Relaxed structures: IrIn6

Hydrostatic pressure was applied to IrIn6. The atoms and the lattice relaxed at each pressure.

IrIn6 (P4/mmm), relaxed in r2SCAN+SOC (our DFT code):
{"group": "P4/mmm", "cell": {"a": 4.582, "c": 8.019}, "sites": [["In", "1b", 0, 0, 0.5], ["In", "1d", 0.5, 0.5, 0.5], ["In", "4i", 0, 0.5, 0.1926], ["Ir", "1a", 0, 0, 0]]}

IrIn6 (P4/mmm), relaxed in TM (VASP):
{"group": "P4/mmm", "cell": {"a": 4.571, "c": 7.765}, "sites": [["In", "1b", 0, 0, 0.5], ["In", "1d", 0.5, 0.5, 0.5], ["In", "4i", 0, 0.5, 0.1971], ["Ir", "1a", 0, 0, 0]]}

IrIn6 (P4/mmm), relaxed in LDA (SIESTA):
{"group": "P4/mmm", "cell": {"a": 4.562, "c": 7.73}, "sites": [["In", "1b", 0, 0, 0.5], ["In", "1d", 0.5, 0.5, 0.5], ["In", "4i", 0, 0.5, 0.1971], ["Ir", "1a", 0, 0, 0]]}

IrIn6 (P4/mmm), at 1 GPa, relaxed in r2SCAN (our DFT code):
{"group": "P4/mmm", "cell": {"a": 4.572, "c": 7.925}, "sites": [["In", "1b", 0, 0, 0.5], ["In", "1d", 0.5, 0.5, 0.5], ["In", "4i", 0, 0.5, 0.1943], ["Ir", "1a", 0, 0, 0]]}

IrIn6 (P4/mmm), at 1 GPa, relaxed in PBEsol (our DFT code):
{"group": "P4/mmm", "cell": {"a": 4.569, "c": 7.776}, "sites": [["In", "1b", 0, 0, 0.5], ["In", "1d", 0.5, 0.5, 0.5], ["In", "4i", 0, 0.5, 0.1965], ["Ir", "1a", 0, 0, 0]]}

IrIn6 (P4/mmm), at 2 GPa, relaxed in r2SCAN (our DFT code):
{"group": "P4/mmm", "cell": {"a": 4.555, "c": 7.865}, "sites": [["In", "1b", 0, 0, 0.5], ["In", "1d", 0.5, 0.5, 0.5], ["In", "4i", 0, 0.5, 0.1953], ["Ir", "1a", 0, 0, 0]]}

IrIn6 (P4/mmm), at 2 GPa, relaxed in PBEsol (our DFT code):
{"group": "P4/mmm", "cell": {"a": 4.55, "c": 7.732}, "sites": [["In", "1b", 0, 0, 0.5], ["In", "1d", 0.5, 0.5, 0.5], ["In", "4i", 0, 0.5, 0.1974], ["Ir", "1a", 0, 0, 0]]}

IrIn6 (P4/mmm), at 3 GPa, relaxed in r2SCAN (our DFT code):
{"group": "P4/mmm", "cell": {"a": 4.54, "c": 7.813}, "sites": [["In", "1b", 0, 0, 0.5], ["In", "1d", 0.5, 0.5, 0.5], ["In", "4i", 0, 0.5, 0.1963], ["Ir", "1a", 0, 0, 0]]}

IrIn6 (P4/mmm), at 3 GPa, relaxed in PBEsol (our DFT code):
{"group": "P4/mmm", "cell": {"a": 4.535, "c": 7.678}, "sites": [["In", "1b", 0, 0, 0.5], ["In", "1d", 0.5, 0.5, 0.5], ["In", "4i", 0, 0.5, 0.1984], ["Ir", "1a", 0, 0, 0]]}

IrIn6 (P4/mmm), at 4 GPa, relaxed in r2SCAN (our DFT code):
{"group": "P4/mmm", "cell": {"a": 4.525, "c": 7.763}, "sites": [["In", "1b", 0, 0, 0.5], ["In", "1d", 0.5, 0.5, 0.5], ["In", "4i", 0, 0.5, 0.1972], ["Ir", "1a", 0, 0, 0]]}

IrIn6 (P4/mmm), at 4 GPa, relaxed in PBEsol (our DFT code):
{"group": "P4/mmm", "cell": {"a": 4.52, "c": 7.638}, "sites": [["In", "1b", 0, 0, 0.5], ["In", "1d", 0.5, 0.5, 0.5], ["In", "4i", 0, 0.5, 0.1991], ["Ir", "1a", 0, 0, 0]]}

IrIn6 (P4/mmm), at 4 GPa, relaxed in r2SCAN+SOC (our DFT code):
{"group": "P4/mmm", "cell": {"a": 4.521, "c": 7.772}, "sites": [["In", "1b", 0, 0, 0.5], ["In", "1d", 0.5, 0.5, 0.5], ["In", "4i", 0, 0.5, 0.197], ["Ir", "1a", 0, 0, 0]]}

IrIn6 (P4/mmm), at 4 GPa, relaxed in TM (VASP):
{"group": "P4/mmm", "cell": {"a": 4.509, "c": 7.59}, "sites": [["In", "1b", 0, 0, 0.5], ["In", "1d", 0.5, 0.5, 0.5], ["In", "4i", 0, 0.5, 0.2003], ["Ir", "1a", 0, 0, 0]]}

IrIn6 (P4/mmm), at 4 GPa, relaxed in HSE06 (our DFT code) (doubtful: differences from other cells or methods may come from unequal k-meshes, smearings or other settings):
{"group": "P4/mmm", "cell": {"a": 4.532, "c": 7.752}, "sites": [["In", "1b", 0, 0, 0.5], ["In", "1d", 0.5, 0.5, 0.5], ["In", "4i", 0, 0.5, 0.1965], ["Ir", "1a", 0, 0, 0]]}

IrIn6 (P4/mmm), at 4 GPa, relaxed in HISS (our DFT code) (doubtful: differences from other cells or methods may come from unequal k-meshes, smearings or other settings):
{"group": "P4/mmm", "cell": {"a": 4.506, "c": 7.74}, "sites": [["In", "1b", 0, 0, 0.5], ["In", "1d", 0.5, 0.5, 0.5], ["In", "4i", 0, 0.5, 0.1961], ["Ir", "1a", 0, 0, 0]]}

IrIn6 (P4/mmm), at 4 GPa, relaxed in LDA (SIESTA):
{"group": "P4/mmm", "cell": {"a": 4.498, "c": 7.549}, "sites": [["In", "1b", 0, 0, 0.5], ["In", "1d", 0.5, 0.5, 0.5], ["In", "4i", 0, 0.5, 0.2008], ["Ir", "1a", 0, 0, 0]]}
